Relaxed structures: BeZnO2

In BeZnO2, one Be atom in 9 was replaced by Li, B or Cu. All runs used one cell of 36 atoms, in which the atoms and the lattice relaxed.

Li substituting for Be in BeZnO2 (P3m1), 1 in 9, spin-polarized, relaxed in PBE (VASP):
{"group": "R3m", "cell": {"a": 8.991, "c": 15.033}, "sites": [["Be", "3a", 0, 0, 0.2248], ["Be", "3a", 0, 0, 0.558], ["Be", "18c", 0.003, 0.3275, 0.5573], ["Li", "3a", 0, 0, 0.8898], ["O", "3a", 0, 0, 0.0129], ["O", "3a", 0, 0, 0.3328], ["O", "3a", 0, 0, 0.6667], ["O", "9b", 0.206, 0.412, 0.5204], ["O", "9b", 0.2207, 0.1103, 0.5237], ["O", "9b", 0.2215, 0.443, 0.8585], ["O", "18c", 0.0002, 0.3345, 0.3318], ["Zn", "9b", 0.2205, 0.441, 0.7281], ["Zn", "9b", 0.2214, 0.4427, 0.3929], ["Zn", "9b", 0.2216, 0.4431, 0.0582]]}

B substituting for Be in BeZnO2 (P3m1), 1 in 9, relaxed in PBE (VASP):
{"group": "R3m", "cell": {"a": 8.889, "c": 15.18}, "sites": [["B", "3a", 0, 0, 0.8887], ["Be", "3a", 0, 0, 0.2265], ["Be", "3a", 0, 0, 0.5601], ["Be", "18c", 0.0104, 0.3437, 0.8941], ["O", "3a", 0, 0, 0.3319], ["O", "3a", 0, 0, 0.6636], ["O", "3a", 0, 0, 0.9852], ["O", "9b", 0.1949, 0.0974, 0.8573], ["O", "9b", 0.2193, 0.1096, 0.1912], ["O", "9b", 0.2203, 0.4406, 0.1921], ["O", "18c", 0.0003, 0.334, 0.6647], ["Zn", "9b", 0.218, 0.109, 0.0577], ["Zn", "9b", 0.2207, 0.1103, 0.7259], ["Zn", "9b", 0.2219, 0.1109, 0.3945]]}

Cu substituting for Be in BeZnO2 (P3m1), 1 in 9, spin-polarized, relaxed in PBE (VASP):
{"group": "R3m", "cell": {"a": 9.05, "c": 15.008}, "sites": [["Be", "3a", 0, 0, 0.5591], ["Be", "3a", 0, 0, 0.8923], ["Be", "18c", 0.0086, 0.3405, 0.5585], ["Cu", "3a", 0, 0, 0.219], ["O", "3a", 0, 0, 0.0004], ["O", "3a", 0, 0, 0.3443], ["O", "3a", 0, 0, 0.6664], ["O", "9b", 0.2047, 0.4095, 0.854], ["O", "9b", 0.2213, 0.1106, 0.8577], ["O", "9b", 0.2222, 0.1111, 0.525], ["O", "18c", 0.001, 0.334, 0.9986], ["Zn", "9b", 0.2192, 0.4384, 0.0616], ["Zn", "9b", 0.2207, 0.4414, 0.7239], ["Zn", "9b", 0.2218, 0.4436, 0.3912]]}
